Trigonal Ni2FeTaO6 from first principles

The starting structure is a calculated one from the Alexandria database (agm004950170).

Method
Structure relaxed by r2SCAN in our DFT code. Also run on that structure: the hybrid HSE06 (our DFT code). Relaxed separately: PBEsol (our DFT code).

Computing times, on virtual CPUs of a shared AMD EPYC server
Method | k-points | One run
r2SCAN (our DFT code) | 8×8×8 | 4.6 min on 1 CPU
r2SCAN (VASP) | 8×8×8 | not given
PBEsol (our DFT code) | 8×8×8 | 2.8 min on 1 CPU
LAK (VASP) | 8×8×8 | not given
OFR2 (VASP) | 8×8×8 | not given
DD-RSH-CAM (our DFT code) | 5×5×5 | 74 s on 4 CPUs
HSE06 (our DFT code) | 8×8×8 | 81 s on 12 CPUs
HSE06 (VASP) | 5×5×5 | not given
PBEsol+DMFT (w2dynamics) | 8×8×8 | not given
One run is the wall time to compute the 10-atom cell from scratch, at fixed geometry with those k-points, plus any analysis of its bands, orbitals and charges, which differs between methods. One run of DD-RSH-CAM (our DFT code) leaves out the run for its permittivity. DMFT's k-points and times are for primitive cells, which can have fewer atoms, and one run covers its bands and all the iterations of its loop.

Bulk Ni2FeTaO6 was computed with one antiparallel order, which can lower its symmetry. At its relaxed geometry under PBEsol, the parallel order ends about 125 meV per magnetic atom higher, and no other order was tried.

Structure
data_Ni2FeTaO6
_symmetry_space_group_name_H-M 'R3'
_symmetry_Int_Tables_number 146
_cell_length_a 5.063
_cell_length_b 5.063
_cell_length_c 13.993
_cell_angle_alpha 90
_cell_angle_beta 90
_cell_angle_gamma 120
loop_
_atom_site_label
_atom_site_fract_x
_atom_site_fract_y
_atom_site_fract_z
O1 0.0282 0.3479 0.2671
O2 0.3104 0.3007 0.1023
Fe1 0 0 0.7074
Ni1 0 0 0.0017
Ni2 0 0 0.5014
Ta1 0 0 0.2029

Properties
Property | Method and value
Band gap (eV) | r2SCAN gives 1.49, HSE06 gives 3.45, PBEsol gives 0.51
Formation energy (eV/atom) | r2SCAN gives −1.962, PBEsol gives −1.578
Spin moment per atom (μB) | r2SCAN gives 0.50, HSE06 gives 0.50, PBEsol gives 0.50
Volume per atom (Å³) | r2SCAN gives 10.36, PBEsol gives 10.12
Harmonic-mean hole mass (m_e) | PBEsol gives 2.13

In r2SCAN the valence edge is mainly Ni d and O p; the conduction edge is mainly Fe d. The hybrid DD-RSH-CAM in our DFT code disagrees on the band gap, giving 4.93 eV. Dynamical mean-field theory (PBEsol+DMFT in w2dynamics; U = 7.2 eV and J = 0.82 eV on Fe d; U = 8.9 eV and J = 0.93 eV on Ni d; a static U of 8 eV on O p) describes the paramagnet at 600 K. Such results depend on U and J, and a gap is typically 0.6 eV off. The paramagnet is an insulator, whose states are 47% Fe and Ni d just below the gap and 20% just above. It has a gap of about 3.8 eV and unscreened d moments of up to 4.7 μB.

Stability
At 0 K, the machine-learned potential PET-OMat-S finds no imaginary vibration in a supercell of 80 atoms.